Relaxed structures: B2CS

In B2CS, one B atom in 32 was replaced by Zn, Ga or In. All runs used one cell of 64 atoms, in which the atoms and the lattice relaxed.

Ga substituting for B in B2CS (I-42d), 1 in 32, relaxed in r2SCAN:
{"group": "C2", "cell": {"a": 18.468, "b": 8.361, "c": 8.361, "beta": 116.66}, "sites": [["B", "2a", 0, 0.1555, 0], ["B", "2a", 0, 0.6561, 0], ["B", "2b", 0, 0.1556, 0.5], ["B", "4c", 0.0002, 0.9741, 0.248], ["B", "4c", 0.0022, 0.4671, 0.7593], ["B", "4c", 0.1247, 0.1882, 0.3415], ["B", "4c", 0.1249, 0.4377, 0.1583], ["B", "4c", 0.1251, 0.9384, 0.1573], ["B", "4c", 0.1253, 0.1861, 0.8438], ["B", "4c", 0.1255, 0.69, 0.3409], ["B", "4c", 0.1264, 0.9407, 0.6591], ["B", "4c", 0.128, 0.6858, 0.8521], ["B", "4c", 0.1283, 0.4328, 0.6682], ["B", "4c", 0.2495, 0.9038, 0.9988], ["B", "4c", 0.2497, 0.4056, 0.5006], ["B", "4c", 0.25, 0.2207, 0.2503], ["B", "4c", 0.25, 0.2191, 0.7493], ["C", "4c", 0.0622, 0.0644, 0.1855], ["C", "4c", 0.0623, 0.5638, 0.1868], ["C", "4c", 0.0626, 0.0632, 0.6878], ["C", "4c", 0.0719, 0.5486, 0.7179], ["C", "4c", 0.1875, 0.8122, 0.8126], ["C", "4c", 0.1875, 0.3132, 0.3131], ["C", "4c", 0.1881, 0.813, 0.3113], ["C", "4c", 0.1891, 0.3086, 0.8157], ["Ga", "2b", 0, 0.6463, 0.5], ["S", "4c", 0.0623, 0.3095, 0.9404], ["S", "4c", 0.0625, 0.3127, 0.4384], ["S", "4c", 0.0627, 0.8131, 0.938], ["S", "4c", 0.0675, 0.8279, 0.4321], ["S", "4c", 0.1874, 0.5632, 0.5638], ["S", "4c", 0.1875, 0.0622, 0.063], ["S", "4c", 0.1882, 0.0657, 0.5626], ["S", "4c", 0.1892, 0.5618, 0.0689]]}

In substituting for B in B2CS (I-42d), 1 in 32, relaxed in r2SCAN:
{"group": "C2", "cell": {"a": 18.511, "b": 8.405, "c": 8.405, "beta": 116.5}, "sites": [["B", "2a", 0, 0.5306, 0], ["B", "2b", 0, 0.0305, 0.5], ["B", "2b", 0, 0.5303, 0.5], ["B", "4c", 0.0004, 0.3518, 0.7476], ["B", "4c", 0.0043, 0.8402, 0.2664], ["B", "4c", 0.1247, 0.5633, 0.8412], ["B", "4c", 0.1249, 0.314, 0.6569], ["B", "4c", 0.1251, 0.8131, 0.6599], ["B", "4c", 0.1257, 0.0664, 0.8396], ["B", "4c", 0.1257, 0.5606, 0.3451], ["B", "4c", 0.1268, 0.3174, 0.1604], ["B", "4c", 0.1295, 0.06, 0.357], ["B", "4c", 0.1303, 0.8051, 0.176], ["B", "4c", 0.2491, 0.2782, 0.497], ["B", "4c", 0.2495, 0.7809, 0.0009], ["B", "4c", 0.2499, 0.094, 0.7513], ["B", "4c", 0.2499, 0.5967, 0.7503], ["C", "4c", 0.062, 0.9387, 0.687], ["C", "4c", 0.0621, 0.4407, 0.6845], ["C", "4c", 0.0628, 0.4394, 0.1887], ["C", "4c", 0.077, 0.9166, 0.2347], ["C", "4c", 0.1873, 0.1872, 0.3126], ["C", "4c", 0.1874, 0.6886, 0.814], ["C", "4c", 0.1883, 0.1888, 0.8108], ["C", "4c", 0.1904, 0.6817, 0.3186], ["In", "2a", 0, 0.0158, 0], ["S", "4c", 0.0623, 0.6873, 0.9382], ["S", "4c", 0.0624, 0.1883, 0.4379], ["S", "4c", 0.0628, 0.6827, 0.4434], ["S", "4c", 0.0702, 0.211, 0.9299], ["S", "4c", 0.1874, 0.9383, 0.0653], ["S", "4c", 0.1877, 0.4366, 0.5634], ["S", "4c", 0.1885, 0.4421, 0.0631], ["S", "4c", 0.1901, 0.9368, 0.5724]]}
